BAl4P4As (I-4)

BAl4P4As was built from GaAl4P4As (I-4; itself made from AlP by substitution) by replacing Ga by B.

The geometry is from r2SCAN (VASP, 520 eV cutoff) under symmetry constraints. Values from the hybrid HSE06 (VASP) and PBEsol (VASP) follow a separate relaxation.

Computing times, on virtual CPUs of a shared Intel Xeon server
Method | k-points | One run
r2SCAN (VASP) | 5×5×5 | not given
PBEsol (VASP) | 5×5×5 | not given
r2SCAN+D3(BJ) (GPAW) | 5×5×5 | 2.9 min on 2 CPUs
TASK (VASP) | 5×5×5 | not given
DD-r2SCANH (VASP) | 3×3×3 | not given
HSE06 (VASP) | 3×3×3 | not given
One run is the wall time to compute the 10-atom cell from scratch, at fixed geometry with those k-points, plus any analysis of its bands, orbitals and charges, which differs between methods. One run of DD-r2SCANH (VASP) leaves out the run for its permittivity. Semilocal runs correct the energies, forces and stresses of HSE06 (VASP) for a coarse k-mesh, and a single run's time leaves them out.

The formation energy's elemental references include orthorhombic P. The hardness isn't simulated, but is estimated as 0.151 times the shear modulus, by Teter's empirical rule. In tests on known covalent crystals, that was typically within 20% of the measured hardness, and at times 50% off. It leaves out the hardening of real samples by alloying, dopants and other defects. The HSE06 k-mesh is coarse, which can put its gap about 0.05 eV off.

The crystal is tetragonal (I-4). Its primitive cell in extended XYZ format, in Å:
10
Lattice="-4.1996 4.1996 2.6694 4.1996 -4.1996 2.6694 4.1996 4.1996 -2.6694" pbc="T T T"
Al 3.312 2.415 1.365
Al 1.785 -0.887 1.304
Al 2.415 5.087 -1.365
Al 0.887 1.785 4.035
P 2.699 0.723 -0.181
P 0.723 5.701 0.181
P 3.477 -1.501 2.85
P 1.501 3.477 2.489
B 0 4.2 1.335
As 0 0 2.669

Property | r2SCAN | HSE06 | PBEsol
Band gap (eV) | 1.63 | 1.99 | 1.17
Formation energy (eV/atom) | −0.565 | −0.555 | −0.424
Volume per atom (Å³) | 18.83 | 18.76 | 18.76
Mean static permittivity | n/a | n/a | 11.5
Bulk modulus (GPa) | 98 | n/a | 95
Vickers hardness estimate (GPa) | 9.3 | n/a | 8.2

In r2SCAN the gap is indirect; the valence edge is mainly P p and As p; the conduction edge is mainly Al p and P s.

At 0 K, PBEsol finds no imaginary vibration at the zone centre.